Relaxed structures from a DFT study of As on Sn's site in SnO2 (P42/mnm)

They can include metastable forms and reference structures, such as a clean host or a free molecule. Learned potentials proposed many of the starting structures, and made any amorphous part.

A periodic cell (AsO48Sn23, charge +1), relaxed in r2SCAN:
72
Lattice="9.5187 0 0 0 9.5187 0 0 0 9.6027" pbc="T T T"
O 8.177 8.172 -0.001
O 8.648 0.867 1.433
O 0.871 8.651 1.433
O 3.819 0.912 1.595
Sn 2.354 2.354 1.599
Sn 7.142 2.377 1.579
O 0.915 3.82 1.594
O 5.684 3.837 1.592
O 3.837 5.681 1.592
O 8.605 5.698 1.595
Sn 2.378 7.141 1.578
Sn 7.166 7.166 1.599
O 5.701 8.607 1.594
Sn 0.001 0.001 3.174
Sn 4.76 0 3.195
O 1.441 1.443 3.198
O 6.261 1.424 3.18
O 3.297 3.295 3.189
O 8.097 3.257 3.18
Sn 0.001 4.759 3.195
Sn 4.761 4.76 3.196
O 6.224 6.225 3.189
O 1.424 6.261 3.179
O 3.259 8.094 3.179
O 8.079 8.077 3.198
O 3.851 0.935 4.8
O 8.604 0.915 4.801
Sn 2.387 2.386 4.8
Sn 7.149 2.37 4.8
O 5.691 3.83 4.799
O 0.937 3.852 4.8
O 3.83 5.689 4.8
O 8.584 5.667 4.8
Sn 2.371 7.149 4.799
Sn 7.134 7.133 4.8
O 0.917 8.604 4.8
O 5.669 8.584 4.8
Sn 0.002 -0.001 6.427
Sn 4.76 0 6.405
O 1.442 1.442 6.402
O 6.261 1.425 6.42
O 3.297 3.295 6.41
O 8.095 3.258 6.42
Sn 0.001 4.76 6.405
Sn 4.761 4.76 6.403
O 6.225 6.224 6.411
O 1.425 6.261 6.42
O 3.26 8.094 6.419
O 8.079 8.076 6.402
O 3.819 0.912 8.006
Sn 2.355 2.354 8.001
Sn 7.142 2.377 8.021
O 0.914 3.82 8.005
O 5.683 3.837 8.007
O 3.838 5.681 8.007
O 8.606 5.699 8.006
Sn 2.378 7.142 8.02
Sn 7.167 7.166 8.002
O 5.702 8.607 8.005
O 8.648 0.868 8.166
O 0.873 8.65 8.166
As 0.002 0 9.6
Sn 4.76 0 9.601
O 1.343 1.346 9.601
O 6.197 1.47 9.601
O 3.264 3.262 9.601
O 8.052 3.32 9.601
Sn 0.001 4.759 9.601
Sn 4.761 4.76 9.601
O 1.469 6.198 9.601
O 6.257 6.258 9.601
O 3.324 8.049 9.601

A periodic cell (AsO48Sn23, charge -1), relaxed in r2SCAN:
72
Lattice="9.5187 0 0 0 9.5187 0 0 0 9.6027" pbc="T T T"
O 1.484 1.485 0
O 6.212 1.47 -0.001
O 8.061 8.06 0
As 9.512 9.512 0.003
O 3.844 0.929 1.602
O 8.584 0.926 1.636
Sn 2.388 2.388 1.597
Sn 7.154 2.379 1.601
O 0.931 3.845 1.602
O 5.699 3.841 1.603
O 3.842 5.696 1.603
O 8.604 5.69 1.601
Sn 7.15 7.15 1.599
Sn 2.381 7.152 1.599
O 0.928 8.583 1.633
O 5.691 8.605 1.601
Sn 0.008 0.007 3.201
Sn 4.767 0.009 3.203
O 1.467 1.466 3.202
O 6.202 1.477 3.208
O 3.314 3.312 3.199
O 8.065 3.325 3.204
Sn 0.009 4.766 3.203
Sn 4.768 4.767 3.199
O 1.475 6.204 3.208
O 6.221 6.221 3.197
O 3.325 8.064 3.204
O 8.066 8.063 3.206
O 3.832 0.925 4.8
O 8.597 0.933 4.801
Sn 2.388 2.388 4.8
Sn 7.149 2.39 4.799
O 0.927 3.833 4.799
O 5.693 3.847 4.799
O 3.847 5.69 4.799
O 8.604 5.694 4.8
Sn 2.392 7.147 4.8
Sn 7.143 7.142 4.8
O 0.936 8.597 4.8
O 5.696 8.604 4.799
Sn 0.007 0.007 6.401
Sn 4.768 0.008 6.396
O 1.466 1.468 6.399
O 6.202 1.477 6.391
O 3.314 3.312 6.401
O 8.065 3.325 6.395
Sn 0.01 4.766 6.396
Sn 4.768 4.767 6.4
O 1.478 6.201 6.391
O 6.221 6.222 6.402
O 3.329 8.062 6.394
O 8.065 8.064 6.393
O 3.844 0.928 7.998
O 8.581 0.928 7.965
Sn 2.388 2.387 8.004
Sn 7.153 2.38 7.999
O 0.93 3.844 7.998
O 5.699 3.842 7.995
O 3.841 5.697 7.997
O 8.606 5.69 7.998
Sn 7.151 7.15 8.001
Sn 2.38 7.153 7.997
O 0.93 8.582 7.962
O 5.693 8.605 7.998
Sn 4.767 0.008 9.601
O 3.329 3.327 9.601
O 8.07 3.314 9.601
Sn 0.009 4.766 9.601
Sn 4.774 4.772 9.6
O 1.469 6.212 9.6
O 6.217 6.217 9.601
O 3.316 8.069 9.6

A periodic cell (AsO48Sn23, atomic moments summing to 0.9 μB), relaxed in r2SCAN:
72
Lattice="9.5187 0 0 0 9.5187 0 0 0 9.6027" pbc="T T T"
O 6.198 1.468 -0.001
O 8.053 3.321 -0.001
O 8.64 0.88 1.465
O 0.881 8.639 1.46
O 3.821 0.914 1.596
Sn 2.358 2.358 1.596
Sn 7.145 2.375 1.584
O 0.916 3.822 1.594
O 5.686 3.834 1.596
O 3.835 5.684 1.598
O 8.605 5.698 1.596
Sn 2.376 7.144 1.583
Sn 7.162 7.161 1.596
O 5.699 8.604 1.594
Sn 0.001 0 3.177
Sn 4.76 0 3.196
O 1.447 1.446 3.2
O 6.252 1.428 3.186
O 3.3 3.297 3.19
O 8.092 3.267 3.186
Sn 0.001 4.76 3.196
Sn 4.76 4.759 3.196
O 6.221 6.221 3.19
O 1.427 6.253 3.186
O 3.267 8.092 3.186
O 8.074 8.072 3.2
O 3.851 0.938 4.801
O 8.601 0.918 4.801
Sn 2.387 2.386 4.8
Sn 7.148 2.372 4.8
O 5.69 3.83 4.799
O 0.94 3.851 4.798
O 3.83 5.688 4.801
O 8.581 5.668 4.801
Sn 2.373 7.147 4.8
Sn 7.134 7.133 4.8
O 0.919 8.601 4.799
O 5.669 8.581 4.798
Sn 0.001 0 6.422
Sn 4.761 0 6.403
O 1.446 1.446 6.4
O 6.253 1.427 6.414
O 3.299 3.298 6.41
O 8.094 3.266 6.414
Sn 0.001 4.759 6.404
Sn 4.76 4.759 6.404
O 6.221 6.221 6.41
O 1.428 6.252 6.414
O 3.269 8.091 6.414
O 8.073 8.073 6.4
O 3.822 0.915 8.005
Sn 2.358 2.358 8.003
Sn 7.145 2.375 8.016
O 0.916 3.821 8.004
O 5.686 3.834 8.002
O 3.835 5.685 8.004
O 8.604 5.697 8.005
Sn 2.376 7.144 8.015
Sn 7.162 7.161 8.003
O 5.699 8.605 8.004
O 8.64 0.879 8.139
O 0.881 8.639 8.134
As 0.001 0 9.601
Sn 4.76 0 9.601
O 1.365 1.364 9.601
O 3.277 3.275 9.601
Sn 0.001 4.759 9.601
Sn 4.76 4.759 9.601
O 1.468 6.198 9.6
O 6.244 6.244 9.601
O 3.323 8.051 9.6
O 8.155 8.154 9.601

A periodic cell (AsO96Sn47, charge +1), relaxed in r2SCAN:
144
Lattice="-9.5187 -9.5187 0 9.5187 -9.5187 0 0 -9.5187 9.6027" pbc="T T T"
O -1.463 -15.717 0
Sn 0.001 -14.27 0
O -3.303 -12.821 0
O 1.458 -12.824 0
O -6.197 -10.982 0
O -1.454 -10.974 0
O 3.305 -10.977 0
Sn -4.751 -9.518 0
Sn 0 -9.519 0
Sn 4.751 -9.52 0
O -8.18 -8.179 0
O -3.305 -8.061 0
O 1.455 -8.064 0
O 6.197 -8.055 0
O -6.255 -6.255 0
O -1.458 -6.214 0
O 3.303 -6.216 0
Sn -4.759 -4.76 0
Sn -0.001 -4.768 0
Sn 4.76 -4.76 0
O -3.264 -3.264 0
O 1.463 -3.321 0
O -1.338 -1.34 0
As 0 0 0
O -0.87 -18.169 1.42
O -8.649 -10.388 1.419
Sn -2.38 -16.657 1.578
Sn 2.354 -16.683 1.599
O -3.833 -15.204 1.601
O 0.918 -15.222 1.59
O -5.686 -13.352 1.602
O -0.92 -13.354 1.605
O 3.837 -13.356 1.592
Sn -7.138 -11.899 1.578
Sn -2.378 -11.897 1.602
Sn 2.377 -11.895 1.603
Sn 7.164 -11.873 1.599
O -3.835 -10.439 1.605
O 0.923 -10.441 1.61
O 5.704 -10.437 1.59
O -5.703 -8.601 1.59
O -0.923 -8.596 1.61
O 3.835 -8.599 1.605
Sn -2.376 -7.142 1.603
Sn 2.378 -7.141 1.602
O -3.837 -5.682 1.592
O 0.92 -5.683 1.605
O -0.918 -3.816 1.59
O -1.44 -20.478 3.189
Sn 0 -19.037 3.153
O -3.263 -17.613 3.174
O 1.44 -17.597 3.189
O -1.424 -15.774 3.174
O -6.214 -15.733 3.2
O 3.296 -15.742 3.191
Sn -4.759 -14.278 3.198
Sn 0.007 -14.282 3.199
Sn 4.76 -14.278 3.201
O -8.094 -12.782 3.174
O -3.304 -12.823 3.2
O 1.457 -12.823 3.207
O 6.223 -12.814 3.191
O -1.454 -10.973 3.209
O 3.305 -10.976 3.207
O -6.255 -10.943 3.174
Sn -4.763 -9.512 3.199
Sn 0 -9.519 3.22
Sn 4.764 -9.525 3.199
O -3.305 -8.061 3.207
O 1.454 -8.064 3.209
O -1.457 -6.214 3.207
Sn -0.007 -4.755 3.199
O 0.921 -19.958 4.763
O -5.68 -18.109 4.798
O -0.921 -18.117 4.763
O 3.839 -18.11 4.804
Sn -7.137 -16.656 4.802
Sn -2.375 -16.662 4.791
Sn 2.382 -16.655 4.801
O -8.59 -15.198 4.798
O -3.831 -15.206 4.797
O 0.928 -15.198 4.804
O 5.688 -15.206 4.805
O -5.687 -13.35 4.797
O -0.928 -13.358 4.798
O 3.831 -13.35 4.805
O 8.591 -13.358 4.804
Sn -7.144 -11.894 4.791
Sn -2.382 -11.901 4.802
Sn 2.375 -11.894 4.811
Sn 7.137 -11.901 4.801
O -3.839 -10.447 4.798
O 0.921 -10.439 4.839
O 5.68 -10.447 4.804
O -0.921 -8.598 4.839
Sn -2.375 -7.144 4.811
Sn 0.007 -23.801 6.404
O 1.457 -22.342 6.396
O -1.454 -20.492 6.393
O 3.305 -20.495 6.396
Sn -4.763 -19.031 6.404
Sn 0 -19.037 6.382
Sn 4.764 -19.044 6.404
O -3.305 -17.58 6.396
O 1.454 -17.583 6.394
O 6.255 -17.613 6.428
O 8.095 -15.774 6.428
O -6.223 -15.742 6.412
O -1.457 -15.733 6.396
O 3.305 -15.733 6.402
Sn -4.759 -14.278 6.402
Sn -0.007 -14.274 6.404
Sn 4.759 -14.278 6.405
O -3.296 -12.814 6.412
O 1.425 -12.782 6.429
O 6.214 -12.823 6.402
O -1.44 -10.959 6.414
O 3.264 -10.943 6.429
Sn 0 -9.519 6.45
O 1.44 -8.078 6.414
O 0.918 -24.74 8.012
O -0.92 -22.873 7.998
O 3.837 -22.874 8.011
Sn -2.378 -21.415 8.001
Sn 2.376 -21.414 8
O -3.835 -19.957 7.998
O 0.923 -19.96 7.993
O 5.704 -19.955 8.013
O -5.703 -18.12 8.013
O -0.922 -18.115 7.993
O 3.835 -18.117 7.998
Sn -7.164 -16.683 8.004
Sn -2.376 -16.661 8
Sn 2.378 -16.659 8.001
Sn 7.138 -16.657 8.025
O -3.837 -15.201 8.01
O 0.921 -15.202 7.998
O 5.686 -15.204 8.001
O 3.833 -13.352 8.001
O -0.918 -13.334 8.013
Sn -2.354 -11.873 8.004
Sn 2.38 -11.899 8.025
O 8.649 -18.168 8.183
O 0.87 -10.387 8.183

A periodic cell (AsO48Sn23, charge +1), relaxed in HSE06:
72
Lattice="9.5187 0 0 0 9.5187 0 0 0 9.6027" pbc="T T T"
As 0.001 0 -0.001
O 8.654 0.864 1.425
O 0.866 8.655 1.425
O 3.82 0.91 1.594
Sn 2.353 2.352 1.6
Sn 7.14 2.379 1.578
O 0.912 3.821 1.594
O 5.68 3.841 1.592
O 3.841 5.678 1.592
O 8.609 5.698 1.594
Sn 2.38 7.14 1.578
Sn 7.168 7.167 1.6
O 5.7 8.609 1.594
Sn 0.001 0 3.172
Sn 4.76 0 3.195
O 1.441 1.442 3.196
O 6.26 1.43 3.179
O 3.294 3.292 3.191
O 8.091 3.259 3.179
Sn 0.001 4.759 3.195
Sn 4.76 4.759 3.197
O 6.227 6.227 3.191
O 1.43 6.26 3.178
O 3.261 8.088 3.179
O 8.079 8.077 3.196
O 3.852 0.932 4.799
O 8.605 0.914 4.8
Sn 2.385 2.384 4.8
Sn 7.149 2.37 4.8
O 5.689 3.831 4.8
O 0.933 3.851 4.8
O 3.832 5.688 4.8
O 8.587 5.667 4.8
Sn 2.371 7.148 4.8
Sn 7.136 7.135 4.8
O 0.916 8.605 4.8
O 5.669 8.587 4.8
Sn 0.001 0 6.426
Sn 4.76 0 6.404
O 1.442 1.442 6.404
O 6.26 1.43 6.421
O 3.294 3.292 6.409
O 8.09 3.259 6.421
Sn 0.001 4.759 6.405
Sn 4.76 4.759 6.403
O 6.227 6.226 6.409
O 1.43 6.26 6.421
O 3.261 8.089 6.421
O 8.079 8.077 6.404
O 3.82 0.91 8.005
Sn 2.353 2.352 8
Sn 7.141 2.379 8.022
O 0.912 3.821 8.005
O 5.68 3.841 8.008
O 3.841 5.678 8.007
O 8.609 5.698 8.005
Sn 2.38 7.139 8.021
Sn 7.168 7.167 8
O 5.7 8.609 8.005
O 8.655 0.863 8.175
O 0.866 8.655 8.175
Sn 4.76 0 9.601
O 1.339 1.341 9.601
O 6.199 1.471 9.601
O 3.258 3.256 9.601
O 8.05 3.319 9.601
Sn 0.001 4.759 9.601
Sn 4.76 4.76 9.601
O 1.471 6.2 9.601
O 6.263 6.263 9.601
O 3.321 8.047 9.601
O 8.181 8.178 9.6

A periodic cell (AsO48Sn23, net moment 1 μB), relaxed in HSE06:
72
Lattice="9.5187 0 0 0 9.5187 0 0 0 9.6027" pbc="T T T"
O 6.2 1.47 -0.001
O 8.051 3.319 -0.001
O 8.642 0.878 1.465
O 0.879 8.641 1.461
O 3.823 0.913 1.596
Sn 2.358 2.357 1.596
Sn 7.145 2.375 1.584
O 0.915 3.824 1.595
O 5.684 3.836 1.596
O 3.836 5.683 1.597
O 8.607 5.696 1.596
Sn 2.376 7.144 1.583
Sn 7.162 7.161 1.596
O 5.697 8.606 1.595
Sn 0.001 0 3.177
Sn 4.76 0 3.196
O 1.449 1.448 3.2
O 6.254 1.43 3.186
O 3.297 3.295 3.19
O 8.09 3.265 3.186
Sn 0.001 4.76 3.196
Sn 4.76 4.759 3.196
O 6.223 6.223 3.19
O 1.429 6.255 3.186
O 3.265 8.09 3.186
O 8.072 8.07 3.2
O 3.853 0.936 4.801
O 8.603 0.916 4.8
Sn 2.387 2.386 4.8
Sn 7.148 2.372 4.8
O 5.688 3.832 4.799
O 0.938 3.853 4.799
O 3.832 5.686 4.801
O 8.583 5.666 4.801
Sn 2.373 7.147 4.8
Sn 7.134 7.133 4.8
O 0.918 8.603 4.799
O 5.667 8.582 4.799
Sn 0.001 0 6.422
Sn 4.761 0 6.403
O 1.448 1.449 6.4
O 6.255 1.429 6.414
O 3.297 3.296 6.41
O 8.091 3.264 6.414
Sn 0.001 4.759 6.404
Sn 4.76 4.76 6.404
O 6.223 6.223 6.41
O 1.43 6.253 6.414
O 3.267 8.089 6.414
O 8.071 8.071 6.4
O 3.824 0.913 8.005
Sn 2.358 2.357 8.003
Sn 7.145 2.375 8.016
O 0.914 3.823 8.004
O 5.684 3.836 8.002
O 3.836 5.683 8.004
O 8.606 5.695 8.005
Sn 2.376 7.144 8.015
Sn 7.162 7.161 8.003
O 5.697 8.607 8.004
O 8.642 0.878 8.139
O 0.879 8.641 8.134
As 0.001 0 9.601
Sn 4.76 0 9.601
O 1.367 1.367 9.601
O 3.275 3.273 9.601
Sn 0.001 4.76 9.601
Sn 4.761 4.759 9.601
O 1.47 6.2 9.6
O 6.246 6.246 9.601
O 3.321 8.049 9.6
O 8.153 8.152 9.601

A periodic cell (AsO48Sn23, charge -1), relaxed in HSE06:
72
Lattice="9.5187 0 0 0 9.5187 0 0 0 9.6027" pbc="T T T"
O 1.493 1.493 -0.001
O 8.054 8.052 0
As 9.514 9.514 0.002
O 3.851 0.928 1.602
O 8.586 0.931 1.639
Sn 2.386 2.386 1.592
Sn 7.156 2.377 1.603
O 5.696 3.843 1.604
O 0.93 3.851 1.603
O 3.844 5.695 1.605
O 8.605 5.686 1.601
Sn 7.15 7.15 1.596
Sn 2.378 7.154 1.602
O 0.932 8.586 1.636
O 5.687 8.605 1.601
Sn 0.009 0.007 3.195
Sn 4.767 0.008 3.201
O 1.473 1.472 3.203
O 6.206 1.477 3.209
O 3.311 3.309 3.198
O 8.061 3.324 3.207
Sn 0.008 4.767 3.201
Sn 4.767 4.766 3.197
O 1.475 6.208 3.209
O 6.224 6.223 3.198
O 3.323 8.061 3.207
O 8.062 8.059 3.206
O 3.84 0.925 4.8
O 8.603 0.93 4.8
Sn 2.388 2.387 4.8
Sn 7.149 2.386 4.8
O 0.927 3.84 4.799
O 5.689 3.849 4.8
O 3.849 5.687 4.799
O 8.606 5.69 4.8
Sn 2.387 7.148 4.8
Sn 7.145 7.144 4.8
O 0.931 8.603 4.8
O 5.692 8.606 4.799
Sn 0.008 0.008 6.408
Sn 4.768 0.007 6.398
O 1.472 1.473 6.397
O 6.206 1.476 6.389
O 3.311 3.31 6.402
O 8.062 3.323 6.391
Sn 0.009 4.766 6.398
Sn 4.767 4.766 6.402
O 1.478 6.204 6.389
O 6.223 6.223 6.402
O 3.327 8.058 6.391
O 8.06 8.06 6.394
O 3.851 0.928 7.997
O 8.584 0.933 7.962
Sn 2.386 2.385 8.008
Sn 7.155 2.377 7.997
O 5.696 3.843 7.995
O 0.93 3.85 7.997
O 3.843 5.695 7.996
O 8.606 5.686 7.998
Sn 2.377 7.155 7.996
Sn 7.151 7.15 8.004
O 0.934 8.584 7.958
O 5.688 8.605 7.998
Sn 4.766 0.007 9.601
O 6.215 1.472 9.602
O 3.328 3.326 9.601
O 8.065 3.314 9.602
Sn 0.008 4.765 9.601
Sn 4.77 4.769 9.601
O 1.472 6.215 9.601
O 6.215 6.215 9.601
O 3.316 8.063 9.601

A periodic cell (AsO48Sn23, charge +1), relaxed in DD-RSH-CAM:
72
Lattice="9.5187 0 0 0 9.5187 0 0 0 9.6027" pbc="T T T"
As 0.001 0 0
O 8.658 0.86 1.42
O 0.862 8.66 1.42
O 3.822 0.907 1.594
Sn 2.352 2.352 1.601
Sn 7.138 2.382 1.576
O 0.909 3.822 1.594
O 5.676 3.844 1.592
O 3.844 5.675 1.591
O 8.611 5.696 1.594
Sn 2.382 7.137 1.576
Sn 7.169 7.168 1.601
O 5.699 8.612 1.594
Sn 0.001 0 3.174
Sn 4.76 0 3.195
O 1.442 1.442 3.194
O 6.259 1.436 3.178
O 3.291 3.289 3.193
O 8.085 3.26 3.178
Sn 0.001 4.759 3.195
Sn 4.76 4.759 3.197
O 6.23 6.23 3.193
O 1.436 6.259 3.178
O 3.262 8.083 3.178
O 8.078 8.077 3.195
O 3.852 0.927 4.799
O 8.606 0.913 4.8
Sn 2.382 2.382 4.8
Sn 7.149 2.37 4.8
O 5.686 3.834 4.8
O 0.929 3.851 4.8
O 3.835 5.685 4.8
O 8.592 5.667 4.8
Sn 2.372 7.148 4.8
Sn 7.138 7.137 4.8
O 0.914 8.606 4.8
O 5.669 8.591 4.8
Sn 0.001 0 6.425
Sn 4.76 0 6.404
O 1.442 1.442 6.405
O 6.259 1.436 6.422
O 3.291 3.289 6.407
O 8.084 3.26 6.422
Sn 0.001 4.759 6.405
Sn 4.76 4.759 6.403
O 6.23 6.23 6.407
O 1.436 6.259 6.422
O 3.261 8.083 6.422
O 8.079 8.077 6.405
O 3.822 0.907 8.005
Sn 2.353 2.352 7.998
Sn 7.138 2.381 8.024
O 0.909 3.822 8.005
O 5.676 3.844 8.009
O 3.844 5.675 8.008
O 8.611 5.697 8.005
Sn 2.382 7.137 8.023
Sn 7.168 7.167 7.998
O 5.699 8.612 8.005
O 8.66 0.858 8.18
O 0.861 8.66 8.18
Sn 4.76 0 9.601
O 1.337 1.338 9.601
O 6.203 1.473 9.601
O 3.252 3.25 9.601
O 8.048 3.316 9.601
Sn 0.001 4.759 9.601
Sn 4.76 4.76 9.601
O 1.472 6.203 9.601
O 6.268 6.269 9.601
O 3.318 8.046 9.601
O 8.183 8.18 9.6

A periodic cell (AsO48Sn23, net moment 1 μB), relaxed in DD-RSH-CAM:
72
Lattice="9.5187 0 0 0 9.5187 0 0 0 9.6027" pbc="T T T"
O 6.205 1.469 -0.001
O 8.051 3.315 -0.001
O 8.653 0.867 1.441
O 0.867 8.653 1.435
O 3.825 0.91 1.596
Sn 2.356 2.355 1.598
Sn 7.14 2.38 1.581
O 0.911 3.824 1.595
O 5.678 3.842 1.592
O 3.843 5.677 1.594
O 8.61 5.694 1.596
Sn 2.381 7.139 1.58
Sn 7.165 7.164 1.598
O 5.695 8.609 1.595
Sn 0.001 0 3.171
Sn 4.76 0 3.196
O 1.448 1.446 3.197
O 6.241 1.447 3.183
O 3.294 3.293 3.193
O 8.072 3.279 3.183
Sn 0.001 4.76 3.196
Sn 4.76 4.759 3.199
O 1.448 6.24 3.184
O 6.227 6.226 3.193
O 3.279 8.072 3.184
O 8.074 8.072 3.197
O 3.842 0.92 4.801
O 8.604 0.916 4.801
Sn 2.386 2.385 4.8
Sn 7.146 2.373 4.8
O 0.921 3.841 4.799
O 5.685 3.835 4.799
O 3.836 5.684 4.8
O 8.599 5.678 4.801
Sn 2.374 7.145 4.8
Sn 7.135 7.134 4.8
O 0.917 8.602 4.799
O 5.679 8.598 4.798
Sn 0.001 0 6.429
Sn 4.761 0 6.404
O 1.447 1.447 6.403
O 6.242 1.447 6.416
O 3.294 3.293 6.407
O 8.073 3.278 6.416
Sn 0.001 4.759 6.404
Sn 4.76 4.759 6.401
O 1.448 6.24 6.416
O 6.227 6.226 6.407
O 3.28 8.072 6.416
O 8.073 8.072 6.403
O 3.826 0.91 8.005
Sn 2.356 2.355 8.002
Sn 7.14 2.38 8.02
O 0.911 3.824 8.003
O 5.678 3.841 8.005
O 3.843 5.677 8.007
O 8.61 5.694 8.005
Sn 2.381 7.139 8.019
Sn 7.165 7.164 8.001
O 5.695 8.608 8.004
O 8.653 0.866 8.165
O 0.867 8.652 8.159
As 0.001 0 9.601
Sn 4.76 0 9.601
O 1.35 1.349 9.601
O 3.263 3.262 9.601
Sn 0.001 4.759 9.601
Sn 4.76 4.759 9.601
O 1.47 6.204 9.6
O 6.258 6.257 9.601
O 3.316 8.05 9.6
O 8.171 8.17 9.601

A periodic cell (AsO48Sn23, charge -1), relaxed in DD-RSH-CAM:
72
Lattice="9.5187 0 0 0 9.5187 0 0 0 9.6027" pbc="T T T"
O 1.505 1.505 0
O 8.044 8.043 0
As 9.512 9.511 0.003
O 3.856 0.927 1.603
O 8.586 0.931 1.649
Sn 2.389 2.389 1.593
Sn 7.155 2.377 1.604
O 5.693 3.846 1.605
O 0.928 3.856 1.603
O 3.846 5.692 1.605
O 8.607 5.682 1.602
Sn 7.147 7.147 1.597
Sn 2.378 7.154 1.603
O 0.933 8.586 1.646
O 5.683 8.607 1.602
Sn 0.008 0.007 3.197
Sn 4.767 0.007 3.202
O 1.478 1.476 3.203
O 6.209 1.478 3.21
O 3.31 3.308 3.199
O 8.058 3.321 3.209
Sn 0.008 4.766 3.201
Sn 4.767 4.766 3.198
O 1.476 6.21 3.21
O 6.225 6.224 3.199
O 3.321 8.059 3.208
O 8.057 8.055 3.206
O 3.844 0.924 4.8
O 8.605 0.928 4.8
Sn 2.388 2.387 4.8
Sn 7.148 2.386 4.8
O 0.926 3.844 4.799
O 5.686 3.851 4.8
O 3.851 5.684 4.799
O 8.608 5.687 4.8
Sn 2.387 7.147 4.8
Sn 7.145 7.144 4.8
O 0.929 8.605 4.8
O 5.689 8.608 4.799
Sn 0.008 0.007 6.405
Sn 4.767 0.007 6.398
O 1.476 1.477 6.397
O 6.209 1.477 6.388
O 3.31 3.308 6.401
O 8.059 3.321 6.39
Sn 0.008 4.766 6.398
Sn 4.767 4.766 6.402
O 1.479 6.207 6.388
O 6.225 6.224 6.401
O 3.324 8.056 6.39
O 8.056 8.056 6.394
O 0.935 8.583 7.948
O 3.856 0.926 7.997
O 8.584 0.934 7.951
Sn 2.389 2.388 8.008
Sn 7.155 2.377 7.995
O 5.694 3.846 7.994
O 0.928 3.855 7.997
O 3.846 5.692 7.995
O 8.607 5.682 7.998
Sn 7.148 7.147 8.003
Sn 2.377 7.154 7.994
O 5.684 8.607 7.998
Sn 4.766 0.007 9.601
O 6.219 1.472 9.602
O 3.329 3.328 9.601
O 8.063 3.311 9.602
Sn 0.008 4.765 9.601
Sn 4.77 4.769 9.601
O 1.472 6.219 9.601
O 6.215 6.214 9.601
O 3.312 8.062 9.601
